Computed properties of Hf3ZrS4Te4 (Pm)

The starting structure is that of HfS2 (P-3m1), with 1/2 of the S replaced by Te and 1/4 of the Hf replaced by Zr in one ordered arrangement.

How was it computed?
r2SCAN+D3(BJ): meta-GGA DFT (VASP), gave the structure
HSE06+D3(BJ): hybrid DFT (VASP), at the r2SCAN+D3(BJ) geometry
rev-vdW-DF2: plane-wave DFT (VASP), relaxed for itself

Computing times, on virtual CPUs of a shared Intel Xeon server
Method | k-points | One run
r2SCAN+D3(BJ) (VASP) | 5×9×3 | not given
r2SCAN+D3(BJ) (GPAW) | 5×9×3 | 11 min on 8 CPUs
rev-vdW-DF2 (VASP) | 5×9×3 | not given
mBEEF (VASP) | 5×9×3 | not given
HSE06+D3(BJ) (VASP) | 6×10×4 | not given
One run is the wall time to compute the 12-atom cell from scratch, at fixed geometry with those k-points, plus any analysis of its bands, orbitals and charges, which differs between methods. HSE06+D3(BJ) (VASP) takes its exact exchange from every second k-point along each axis.

The formation energy's elemental references include the S8 molecule. HSE06+D3(BJ) tends to make a metal's bands too wide and its moments too large, so a GGA is often nearer to measurement. The density of states is a broadened average over interpolated bands, and can be 20% or more from the value at the Fermi level itself.

Where are the atoms?
The crystal is monoclinic (Pm). Its primitive cell in POSCAR format:
Hf3ZrS4Te4
1.0
6.5182 0 0.2631
0 3.7687 0
0.5497 0 13.0833
S Zr Te Hf
4 1 4 3
Direct
0.1787 0.5 0.9095
0.7847 0.5 0.583
0.7987 0 0.3391
0.7824 0.5 0.1004
0.9697 0.5 0.752
0.6811 0 0.8505
0.2654 0 0.6621
0.2859 0.5 0.406
0.2836 0 0.1471
0.9803 0 0.0023
0.9906 0 0.4988
0.9988 0.5 0.2491

What does the calculation predict?
Property | Method and value
Formation energy (eV/atom) | r2SCAN+D3(BJ) gives −1.432, rev-vdW-DF2 gives −1.272
Volume per atom (Å³) | r2SCAN+D3(BJ) gives 26.74, rev-vdW-DF2 gives 26.22
Density of states within 0.4 eV of E_F (states/eV per atom) | r2SCAN+D3(BJ) gives 0.14, HSE06+D3(BJ) gives 0.10, rev-vdW-DF2 gives 0.21

It has no band gap in r2SCAN+D3(BJ), and the states at the Fermi level are mainly Hf d, Zr d and Te p. It has none in HSE06+D3(BJ) either.